Relaxed structures: CaHg

In CaHg, every Hg atom was replaced by Pd, Cd or Tl. Each began in the structure of CaHg, and the atoms and the lattice relaxed within its symmetry.

CaHg (Pm-3m), relaxed in RPBE (Quantum ESPRESSO):
{"group": "Pm-3m", "cell": {"a": 3.864}, "sites": [["Ca", "1a", 0, 0, 0], ["Hg", "1b", 0.5, 0.5, 0.5]]}

CaHg (Pm-3m), relaxed in r2SCAN (GPAW):
{"group": "Pm-3m", "cell": {"a": 3.769}, "sites": [["Ca", "1a", 0, 0, 0], ["Hg", "1b", 0.5, 0.5, 0.5]]}

CaHg (Pm-3m), relaxed in revPBE (SIESTA):
{"group": "Pm-3m", "cell": {"a": 3.729}, "sites": [["Ca", "1a", 0, 0, 0], ["Hg", "1b", 0.5, 0.5, 0.5]]}

CaPd (Pm-3m), relaxed in PBEsol (VASP):
{"group": "Pm-3m", "cell": {"a": 3.473}, "sites": [["Ca", "1a", 0, 0, 0], ["Pd", "1b", 0.5, 0.5, 0.5]]}

CaPd (Pm-3m), relaxed in RPBE (Quantum ESPRESSO):
{"group": "Pm-3m", "cell": {"a": 3.591}, "sites": [["Ca", "1a", 0, 0, 0], ["Pd", "1b", 0.5, 0.5, 0.5]]}

CaPd (Pm-3m), relaxed in r2SCAN (GPAW):
{"group": "Pm-3m", "cell": {"a": 3.515}, "sites": [["Ca", "1a", 0, 0, 0], ["Pd", "1b", 0.5, 0.5, 0.5]]}

CaCd (Pm-3m), relaxed in PBEsol (VASP):
{"group": "Pm-3m", "cell": {"a": 3.769}, "sites": [["Ca", "1a", 0, 0, 0], ["Cd", "1b", 0.5, 0.5, 0.5]]}

CaCd (Pm-3m), relaxed in RPBE (Quantum ESPRESSO):
{"group": "Pm-3m", "cell": {"a": 3.892}, "sites": [["Ca", "1a", 0, 0, 0], ["Cd", "1b", 0.5, 0.5, 0.5]]}

CaTl (Pm-3m), relaxed in RPBE (Quantum ESPRESSO):
{"group": "Pm-3m", "cell": {"a": 3.961}, "sites": [["Ca", "1a", 0, 0, 0], ["Tl", "1b", 0.5, 0.5, 0.5]]}

CaTl (Pm-3m), relaxed in revPBE (SIESTA):
{"group": "Pm-3m", "cell": {"a": 3.973}, "sites": [["Ca", "1a", 0, 0, 0], ["Tl", "1b", 0.5, 0.5, 0.5]]}

CaPd (Pm-3m), held on the lattice of CaHg, relaxed in PBEsol (VASP):
{"group": "Pm-3m", "cell": {"a": 3.722}, "sites": [["Ca", "1a", 0, 0, 0], ["Pd", "1b", 0.5, 0.5, 0.5]]}

CaPd (Pm-3m), held on the lattice of CaHg, relaxed in RPBE (Quantum ESPRESSO):
{"group": "Pm-3m", "cell": {"a": 3.864}, "sites": [["Ca", "1a", 0, 0, 0], ["Pd", "1b", 0.5, 0.5, 0.5]]}

CaPd (Pm-3m), held on the lattice of CaHg, relaxed in r2SCAN (GPAW):
{"group": "Pm-3m", "cell": {"a": 3.769}, "sites": [["Ca", "1a", 0, 0, 0], ["Pd", "1b", 0.5, 0.5, 0.5]]}
